Relaxed structures: HgMgS2

One point defect at a time was put into HgMgS2: S vacancy (next to 3 Hg and 1 Mg); Hg-on-Mg antisite. The perfect cell has 36 atoms. Its lattice was held, and the atoms relaxed.

A neutral S vacancy (next to 3 Hg and 1 Mg) in HgMgS2 (P3m1), 36-atom cell, relaxed in PBE (Quantum ESPRESSO):
{"group": "R3m", "cell": {"a": 12.447, "c": 20.126}, "sites": [["Hg", "9b", 0.0817, 0.1634, 0.1113], ["Hg", "9b", 0.0879, 0.544, 0.4387], ["Hg", "9b", 0.1095, 0.5548, 0.1172], ["Mg", "3a", 0, 0, 0.2824], ["Mg", "3a", 0, 0, 0.6178], ["Mg", "3a", 0, 0, 0.8795], ["Mg", "18c", 0.0034, 0.3342, 0.9438], ["S", "3a", 0, 0, 0.4049], ["S", "3a", 0, 0, 0.7457], ["S", "9b", 0.1095, 0.219, 0.2434], ["S", "9b", 0.11, 0.555, 0.5708], ["S", "9b", 0.111, 0.2221, 0.5798], ["S", "18c", 0.0049, 0.3511, 0.7346]]}

A neutral Hg-on-Mg antisite in HgMgS2 (P3m1), 36-atom cell, relaxed in PBE (Quantum ESPRESSO):
{"group": "R3m", "cell": {"a": 12.447, "c": 20.126}, "sites": [["Hg", "3a", 0, 0, 0.9429], ["Hg", "9b", 0.109, 0.5545, 0.7809], ["Hg", "9b", 0.1104, 0.5552, 0.4435], ["Hg", "9b", 0.1109, 0.5555, 0.1125], ["Mg", "3a", 0, 0, 0.276], ["Mg", "3a", 0, 0, 0.6086], ["Mg", "18c", 0.001, 0.334, 0.2757], ["S", "3a", 0, 0, 0.0714], ["S", "3a", 0, 0, 0.3991], ["S", "3a", 0, 0, 0.7316], ["S", "9b", 0.1029, 0.5514, 0.5717], ["S", "9b", 0.1108, 0.5554, 0.9089], ["S", "9b", 0.111, 0.222, 0.5743], ["S", "18c", 0.0012, 0.3337, 0.0651]]}
